Crystal record: Al5InGa2P2As6 (Pm)

Al5InGa2P2As6 was modelled from In3GaPAs3 (Pm; itself made from InAs by substitution) by replacing 83.3% of the In by Al in an ordered pattern.

How was it computed?
We optimised the atoms and lattice with plane-wave PBEsol in VASP, keeping the symmetry. We then ran the hybrid HSE06 (VASP) on the result.

Computing times, on virtual CPUs of a shared server
Method | k-points | One run
PBEsol (VASP) | 5×6×2 | 3 min on 2 CPUs
r2SCAN (VASP) | 5×6×2 | 12 min on 2 CPUs
HSE06 (VASP) | 3×4×1 | 9.1 min on 4 CPUs
One run is the wall time to compute the 16-atom cell from scratch, at fixed geometry with those k-points, plus any analysis of its bands, orbitals and charges, which differs between methods.

The formation energy's elemental references include orthorhombic P.

Where are the atoms?
The crystal is monoclinic, Pm (No. 6), with a = 5.662 Å, b = 4.011 Å, c = 16.058 Å, β = 90.1°. Its sites are P 1a (0.996, 0, 0.7474), 1b (0.492, 1/2, 0.1331); Ga 1a (0.244, 0, 0.3765), 1a (0.245, 0, 0.6279); As 1a (0.035, 0, 0.9996), 1a (0.995, 0, 0.2505), 1a (0.996, 0, 0.5020), 1b (0.497, 1/2, 0.6255), 1b (0.496, 1/2, 0.8661), 1b (0.495, 1/2, 0.3754); Al 1a (0.263, 0, 0.1294), 1b (0.763, 1/2, 0.7464), 1a (0.248, 0, 0.8664), 1b (0.745, 1/2, 0.2504), 1b (0.744, 1/2, 0.5003); In 1b (0.746, 1/2, 0.0032).

What is known of its stability?
At 0 K, the machine-learned potential PET-OMat-S finds no imaginary vibration in a supercell of 64 atoms. Its PBEsol energy of mixing from In3GaPAs3 and Al3GaPAs3 in the Pm structure is +3 meV/atom.

What does the calculation predict?
Band gap (eV): PBEsol gives 1.19, HSE06 gives 1.95
Formation energy (eV/atom): PBEsol gives −0.393
Volume per atom (Å³): PBEsol gives 22.79

In PBEsol the gap is direct; the valence edge is mainly As p.